Crystal record: SiWCN (P3m1)

This crystal was built from AlWCN (P3m1; itself made from WN by substitution) by replacing Al by Si.

How was it computed?
Structure relaxed by r2SCAN in our DFT code. Relaxed separately: PBEsol (our DFT code).

Computing times, on virtual CPUs of a shared Intel Xeon (Granite Rapids) server
Method | k-points | One run
r2SCAN (our DFT code) | 14×14×7 | 55 s on 1 CPU
PBEsol (our DFT code) | 14×14×7 | 34 s on 1 CPU
LAK (VASP) | 14×14×7 | not given
One run is the wall time to compute the 4-atom cell from scratch, at fixed geometry with those k-points, plus any analysis of its bands, orbitals and charges, which differs between methods.

The formation energy's elemental references include diamond-cubic C. The plasma energy is the unscreened one, from the bands' slopes on the Fermi surface, which was sampled on a fine grid of its own, and not on the k-mesh. It is not the plasmon's energy, which is shifted by transitions between bands. Among metals that have been measured, Drude fits to optical data mostly come within 10% of such values for simple and noble metals. They are up to about 40% lower for transition metals and their compounds, and lower still for strongly correlated ones. The mean over directions is a root mean square, and can be far from the value in any one direction: here the values in the basal plane and along c differ by a factor of up to 1.6. Spin-orbit coupling can matter with W: in tests on metals with 5d elements, it lowered the plasma energy by 5% typically and 17% at most. The product ρλ of resistivity and mean free path follows from the Fermi surface alone, which was sampled on a fine grid of its own, and not on the k-mesh. It assumes one mean free path λ for all electrons, and gives neither ρ nor λ by itself. The smaller it is, the less resistivity a thin film's or wire's surfaces add. As a guide to real films it is rough: among metals that have been measured, fits to resistivity against thickness match it for some, and are larger for most, at times tenfold. The mean over directions is a harmonic one, and can be far from the value in any one direction: here the values in the basal plane and along c differ by a factor of up to 2.1. Spin-orbit coupling can matter with W: in tests on W and Pt, it raised ρλ by 10 to 25%.

Where are the atoms?
{"space_group": "P3m1 (No. 156)", "abc_angstrom": [2.91, 2.91, 5.922], "angles": [90, 90, 120], "sites": [["C", "1c", 0.6667, 0.3333, 0.5607], ["N", "1b", 0.3333, 0.6667, 0.9736], ["Si", "1c", 0.6667, 0.3333, 0.8652], ["W", "1b", 0.3333, 0.6667, 0.3505]]}

What does the calculation predict?
Method | Formation energy (eV/atom) | Volume per atom (Å³) | Drude plasma energy (mean over directions), in eV | Resistivity times mean free path, ρλ (mean over directions), in 10⁻¹⁶ Ω m²
r2SCAN | −0.097 | 10.86 | 3.95 | 10.4
PBEsol | −0.109 | 10.76 | 3.95 | 10.6

It has no band gap in r2SCAN, and the states at the Fermi level are mainly W d and C p.

What is known of its stability?
At 0 K, PBEsol finds no imaginary vibration in a supercell of 128 atoms.